Crystal record: Hf3NbCN3 (I4mm)

This crystal was modelled from Hf3TiCN3 (I4mm; itself made from HfN by substitution) by replacing Ti by Nb.

We optimised the atoms and lattice with plane-wave r2SCAN in our DFT code, keeping the symmetry. For comparison we relaxed it with PBEsol (our DFT code).

Computing times, on virtual CPUs of a shared AMD EPYC server
Method | k-points | One run
r2SCAN (our DFT code) | 12×12×12 | 2.8 min on 1 CPU
PBEsol (our DFT code) | 12×12×12 | 1.8 min on 1 CPU
TPSS (VASP) | 12×12×12 | not given
HSE06 (our DFT code) | 10×10×10 | 66 s on 16 CPUs
One run is the wall time to compute the 8-atom cell from scratch, at fixed geometry with those k-points, plus any analysis of its bands, orbitals and charges, which differs between methods.

The formation energy's elemental references include diamond-cubic C. The resistivity is only the part that phonons cause in a perfect, ordered crystal, by the Boltzmann equation with harmonic phonons and no thermal expansion. In tests, half of 74 compounds measured 1.1 to 2 times r2SCAN's value, or 1.2 to 2.1 times PBEsol's, in part from their defects. A quarter measured more, carbides often several times as much, and a few about a third less than was computed. Spin-orbit coupling is left out, and can matter with Hf: in tests with Ta, W, Re, Ir and Pt, leaving it out put the resistivity 4 to 36% low. The mean over directions is the inverse of the mean conductivity, and is near a polycrystal's value.

The crystal is tetragonal (I4mm). Its primitive cell in POSCAR format:
Hf3NbCN3
1.0
-2.2611 2.2611 4.5472
2.2611 -2.2611 4.5472
2.2611 2.2611 -4.5472
C N Nb Hf
1 3 1 3
Direct
0.2462 0.2462 0
0.4998 0.9998 0.5
0.7555 0.7555 0
0.9998 0.4998 0.5
0.4872 0.4872 0
0.0078 0.0078 0
0.2518 0.7518 0.5
0.7518 0.2518 0.5

Formation energy (eV/atom): r2SCAN gives −1.580, PBEsol gives −1.542
Volume per atom (Å³): r2SCAN gives 11.62, PBEsol gives 11.40
Resistivity from phonons at 300 K (mean over directions), in μΩ cm: PBEsol gives 20.4
Bulk modulus (GPa): PBEsol gives 280

It has no band gap in r2SCAN, and the states at the Fermi level are mainly Nb d and Hf d. It has none in HSE06 either.

At 0 K, r2SCAN finds an imaginary vibration in a supercell of 512 atoms, which may only come from too few k-points, though PBEsol finds no imaginary vibration in a supercell of 512 atoms.